Relaxed structures: KZrF5

Films of KZrF5 with (001) faces were cut to different thicknesses. Each has the bulk's composition, and bare surfaces. Indices refer to the conventional cell of the ordered crystal (Immm). The in-plane lattice was held at the bulk's, and all atoms relaxed.

KZrF5 (Immm), relaxed in HSE06:
{"group": "Immm", "cell": {"a": 4.184, "b": 7.55, "c": 9.149}, "sites": [["F", "2d", 0, 0.5, 0], ["F", "4h", 0, 0.2635, 0.5], ["F", "4i", 0, 0, 0.2852], ["K", "2a", 0, 0, 0], ["Zr", "2c", 0, 0, 0.5]]}

KZrF5 (Immm), relaxed in PBEsol:
{"group": "Immm", "cell": {"a": 4.176, "b": 7.455, "c": 9.103}, "sites": [["F", "2d", 0, 0.5, 0], ["F", "4h", 0, 0.2671, 0.5], ["F", "4i", 0, 0, 0.2838], ["K", "2a", 0, 0, 0], ["Zr", "2c", 0, 0, 0.5]]}

The (001) surface of KZrF5 (Immm), 4.6 Å film, relaxed in HSE06:
7
Lattice="7.5503 0 0 0 4.1841 0 0 0 16.9356" pbc="T T F"
F 0 0 6.532
Zr 0 0 8.468
F 2.032 0 8.468
F 5.518 0 8.468
F 0 2.092 8.468
K 3.775 2.092 8.468
F 0 0 10.403

The (001) surface of KZrF5 (Immm), 4.6 Å film, relaxed in PBEsol:
7
Lattice="7.4553 0 0 0 4.1757 0 0 0 16.9356" pbc="T T F"
F 0 0 6.529
Zr 0 0 8.468
F 2.033 0 8.468
F 5.422 0 8.468
F 0 2.088 8.468
K 3.728 2.088 8.468
F 0 0 10.407

The (001) surface of KZrF5 (Immm), 4.6 Å film, relaxed in r2SCAN:
7
Lattice="7.4167 0 0 0 4.1879 0 0 0 16.9356" pbc="T T F"
F 0 0 6.525
Zr 0 0 8.468
F 2.035 0 8.468
F 5.382 0 8.468
F 0 2.094 8.468
K 3.708 2.094 8.468
F 0 0 10.41

The (001) surface of KZrF5 (Immm), 9.1 Å film, relaxed in HSE06:
14
Lattice="7.5503 0 0 0 4.1841 0 0 0 21.4873" pbc="T T F"
F 0 0 6.43
Zr 0 0 8.347
F 2.006 0 8.396
F 5.544 0 8.396
F 0 2.092 8.397
K 3.775 2.092 8.606
F 0 0 10.339
F 3.775 2.092 11.148
K 0 0 12.881
F 3.775 0 13.09
F 1.769 2.092 13.091
Zr 3.775 2.092 13.141
F 5.781 2.092 13.091
F 3.775 2.092 15.057

The (001) surface of KZrF5 (Immm), 9.1 Å film, relaxed in PBEsol:
14
Lattice="7.4553 0 0 0 4.1757 0 0 0 21.4873" pbc="T T F"
F 0 0 6.433
Zr 0 0 8.353
F 2.008 0 8.404
F 5.447 0 8.404
F 0 2.088 8.404
K 3.728 2.088 8.624
F 0 0 10.348
F 3.728 2.088 11.14
K 0 0 12.864
F 3.728 0 13.083
F 1.72 2.088 13.083
Zr 3.728 2.088 13.134
F 5.736 2.088 13.083
F 3.728 2.088 15.054

The (001) surface of KZrF5 (Immm), 9.1 Å film, relaxed in r2SCAN:
14
Lattice="7.4167 0 0 0 4.1879 0 0 0 21.4873" pbc="T T F"
F 0 0 6.458
Zr 0 0 8.383
F 2.011 0 8.421
F 5.406 0 8.421
F 0 2.094 8.431
K 3.708 2.094 8.579
F 0 0 10.379
F 3.708 2.094 11.108
K 0 0 12.908
F 3.708 0 13.056
F 1.697 2.094 13.066
Zr 3.708 2.094 13.105
F 5.719 2.094 13.066
F 3.708 2.094 15.03

The (001) surface of KZrF5 (Immm), 13.7 Å film, relaxed in HSE06:
21
Lattice="7.5503 0 0 0 4.1841 0 0 0 26.039" pbc="T T F"
F 0 0 6.496
Zr 0 0 8.418
F 2.009 0 8.43
F 5.542 0 8.43
F 0 2.092 8.459
K 3.775 2.092 8.505
F 0 0 10.402
F 3.775 2.092 11.052
K 0 0 13.019
F 3.775 0 13.019
F 1.79 2.092 13.019
Zr 3.775 2.092 13.019
F 5.76 2.092 13.019
F 3.775 2.092 14.987
F 0 0 15.637
K 3.775 2.092 17.534
Zr 0 0 17.621
F 2.009 0 17.609
F 5.542 0 17.609
F 0 2.092 17.58
F 0 0 19.543

The (001) surface of KZrF5 (Immm), 13.7 Å film, relaxed in PBEsol:
21
Lattice="7.4553 0 0 0 4.1757 0 0 0 26.039" pbc="T T F"
F 0 0 6.513
Zr 0 0 8.438
F 2.011 0 8.449
F 5.445 0 8.449
F 0 2.088 8.478
K 3.728 2.088 8.526
F 0 0 10.423
F 3.728 2.088 11.05
K 0 0 13.019
F 3.728 0 13.019
F 1.74 2.088 13.019
Zr 3.728 2.088 13.019
F 5.715 2.088 13.019
F 3.728 2.088 14.989
F 0 0 15.616
K 3.728 2.088 17.513
Zr 0 0 17.601
F 2.011 0 17.59
F 5.445 0 17.59
F 0 2.088 17.561
F 0 0 19.526

The (001) surface of KZrF5 (Immm), 13.7 Å film, relaxed in r2SCAN:
21
Lattice="7.4167 0 0 0 4.1879 0 0 0 26.039" pbc="T T F"
F 0 0 6.516
Zr 0 0 8.445
F 2.013 0 8.456
F 5.403 0 8.456
F 0 2.094 8.484
K 3.708 2.094 8.507
F 0 0 10.434
F 3.708 2.094 11.045
K 0 0 13.019
F 3.708 0 13.019
F 1.717 2.094 13.019
Zr 3.708 2.094 13.019
F 5.7 2.094 13.019
F 3.708 2.094 14.994
F 0 0 15.605
K 3.708 2.094 17.532
Zr 0 0 17.594
F 2.013 0 17.583
F 5.403 0 17.583
F 0 2.094 17.555
F 0 0 19.523
